Crystal record: In3Al2GaAs3Sb3 (P31m)

In3Al2GaAs3Sb3 was derived from InGaAsSb (P3m1; itself made from GaSb by substitution) by replacing 66.7% of the Ga by Al in an ordered pattern.

Method
We optimised the atoms and lattice with plane-wave PBEsol in VASP, keeping the symmetry. For comparison we relaxed it with the machine-learned potential PET-OMat-S.

Computing times, on virtual CPUs of a shared server
Method | k-points | One run
PBEsol (VASP) | 4×5×5 | 2.5 min on 4 CPUs
PET-OMat-S | n/a | under 1 s on 1 CPU
One run is the wall time to compute the 12-atom cell from scratch, at fixed geometry with those k-points, plus any analysis of its bands, orbitals and charges, which differs between methods.

The density of states is a broadened average over interpolated bands, and can be 20% or more from the value at the Fermi level itself.

Structure
{"space_group": "P31m (No. 157)", "abc_angstrom": [7.437, 7.437, 7.142], "angles": [90, 90, 120], "sites": [["Al", "2b", 0.3333, 0.6667, 0.4825], ["Ga", "1a", 0, 0, 0.4871], ["As", "3c", 0, 0.667, 0.389], ["In", "3c", 0, 0.666, 0.0199], ["Sb", "2b", 0.3333, 0.6667, 0.8561], ["Sb", "1a", 0, 0, 0.8585]]}

Properties
Method | Formation energy (eV/atom) | Volume per atom (Å³) | Bulk modulus (GPa) | Density of states within 0.4 eV of E_F (states/eV per atom)
PBEsol | −0.109 | 28.51 | n/a | 0.11
PET-OMat-S | −0.149 | 29.89 | 44 | n/a

It has no band gap in PBEsol.

Stability
At 0 K, PET-OMat-S finds no imaginary vibration at the zone centre.